Relaxed structures: Hf4N3

Films of Hf4N3 with (100) faces were cut to different thicknesses. Each has the bulk's composition, and bare surfaces. The in-plane lattice was held at the bulk's, and all atoms relaxed.

Hf4N3 (I4/mmm), relaxed in r2SCAN+D3(BJ):
{"group": "I4/mmm", "cell": {"a": 4.502, "c": 9.057}, "sites": [["Hf", "4c", 0, 0.5, 0], ["Hf", "4e", 0, 0, 0.2596], ["N", "2b", 0, 0, 0.5], ["N", "4d", 0, 0.5, 0.25]]}

The (100) surface of Hf4N3 (I4/mmm), 4.5 Å film, relaxed in r2SCAN:
14
Lattice="9.088 0 0 0 4.5151 0 0 0 15.2451" pbc="T T F"
N 2.296 0 6.362
N 6.792 0 6.362
N 0 2.258 6.398
Hf 4.544 0 6.538
Hf 0 0 6.585
Hf 2.173 2.258 6.603
Hf 6.915 2.258 6.603
Hf 2.371 0 8.642
Hf 6.717 0 8.642
Hf 0 2.258 8.707
Hf 4.544 2.258 8.66
N 4.544 0 8.847
N 2.248 2.258 8.883
N 6.84 2.258 8.883

The (100) surface of Hf4N3 (I4/mmm), 4.5 Å film, relaxed in PBEsol:
14
Lattice="9.0362 0 0 0 4.4902 0 0 0 15.2451" pbc="T T F"
N 2.285 0 6.377
N 6.751 0 6.377
N 0 2.245 6.413
Hf 4.518 0 6.548
Hf 0 0 6.583
Hf 2.155 2.245 6.607
Hf 6.881 2.245 6.607
Hf 2.363 0 8.638
Hf 6.673 0 8.638
Hf 0 2.245 8.697
Hf 4.518 2.245 8.662
N 4.518 0 8.832
N 2.233 2.245 8.868
N 6.803 2.245 8.868

The (100) surface of Hf4N3 (I4/mmm), 6.7 Å film, relaxed in r2SCAN:
21
Lattice="9.088 0 0 0 4.5151 0 0 0 17.4902" pbc="T T F"
N 0 2.258 6.323
N 2.295 0 6.375
N 6.793 0 6.375
Hf 0 0 6.519
Hf 4.544 0 6.612
Hf 2.152 2.258 6.615
Hf 6.936 2.258 6.615
Hf 2.219 0 8.745
N 4.544 0 8.745
Hf 6.869 0 8.745
Hf 0 2.258 8.745
N 2.274 2.258 8.745
Hf 4.544 2.258 8.745
N 6.814 2.258 8.745
Hf 4.544 0 10.878
Hf 2.152 2.258 10.875
Hf 6.936 2.258 10.875
Hf 0 0 10.971
N 2.295 0 11.115
N 6.793 0 11.115
N 0 2.258 11.167

The (100) surface of Hf4N3 (I4/mmm), 9.0 Å film, relaxed in r2SCAN:
28
Lattice="9.088 0 0 0 4.5151 0 0 0 19.7353" pbc="T T F"
N 2.284 0 6.397
N 6.804 0 6.397
N 0 2.258 6.38
Hf 4.544 0 6.548
Hf 0 0 6.588
Hf 2.147 2.258 6.599
Hf 6.941 2.258 6.599
N 4.544 0 8.688
N 2.283 2.258 8.738
Hf 4.544 2.258 8.702
N 6.805 2.258 8.738
Hf 2.3 0 8.763
Hf 6.788 0 8.763
Hf 0 2.258 8.785
Hf 0 0 11.034
N 2.261 0 10.997
Hf 4.544 0 10.95
N 6.827 0 10.997
N 0 2.258 11.047
Hf 2.244 2.258 10.972
Hf 6.844 2.258 10.972
Hf 2.397 0 13.136
Hf 6.691 0 13.136
Hf 4.544 2.258 13.148
Hf 0 2.258 13.187
N 2.26 2.258 13.338
N 6.828 2.258 13.338
N 4.544 0 13.356

The (100) surface of Hf4N3 (I4/mmm), 11.2 Å film, relaxed in r2SCAN:
35
Lattice="9.088 0 0 0 4.5151 0 0 0 21.9804" pbc="T T F"
N 0 2.258 6.346
N 2.296 0 6.38
N 6.792 0 6.38
Hf 0 0 6.549
Hf 4.544 0 6.576
Hf 2.15 2.258 6.594
Hf 6.938 2.258 6.594
Hf 2.307 0 8.745
Hf 6.781 0 8.745
Hf 0 2.258 8.741
Hf 4.544 2.258 8.721
N 4.544 0 8.753
N 2.271 2.258 8.758
N 6.817 2.258 8.758
Hf 0 0 10.99
N 2.285 0 10.99
Hf 4.544 0 10.99
N 6.803 0 10.99
N 0 2.258 10.99
Hf 2.17 2.258 10.99
Hf 6.918 2.258 10.99
Hf 2.307 0 13.235
N 4.544 0 13.227
Hf 6.781 0 13.235
Hf 0 2.258 13.24
N 2.271 2.258 13.223
N 6.817 2.258 13.223
Hf 4.544 2.258 13.259
Hf 0 0 15.432
Hf 4.544 0 15.404
Hf 2.15 2.258 15.386
Hf 6.938 2.258 15.386
N 2.296 0 15.6
N 6.792 0 15.6
N 0 2.258 15.635

The (100) surface of Hf4N3 (I4/mmm), 11.2 Å film, relaxed in r2SCAN+D3(BJ):
35
Lattice="9.0569 0 0 0 4.5015 0 0 0 21.9804" pbc="T T F"
N 0 2.251 6.348
N 2.289 0 6.382
N 6.768 0 6.382
Hf 0 0 6.548
Hf 4.528 0 6.578
Hf 2.148 2.251 6.597
Hf 6.909 2.251 6.597
Hf 2.296 0 8.748
Hf 6.76 0 8.748
Hf 0 2.251 8.743
Hf 4.528 2.251 8.725
N 4.528 0 8.756
N 2.263 2.251 8.76
N 6.794 2.251 8.76
Hf 0 0 10.99
N 2.278 0 10.99
Hf 4.528 0 10.99
N 6.779 0 10.99
N 0 2.251 10.99
Hf 2.166 2.251 10.99
Hf 6.891 2.251 10.99
Hf 2.296 0 13.232
N 4.528 0 13.224
Hf 6.76 0 13.232
Hf 0 2.251 13.238
N 2.263 2.251 13.22
N 6.794 2.251 13.22
Hf 4.528 2.251 13.255
Hf 0 0 15.432
Hf 4.528 0 15.402
Hf 2.148 2.251 15.384
Hf 6.909 2.251 15.384
N 2.289 0 15.598
N 6.768 0 15.598
N 0 2.251 15.632
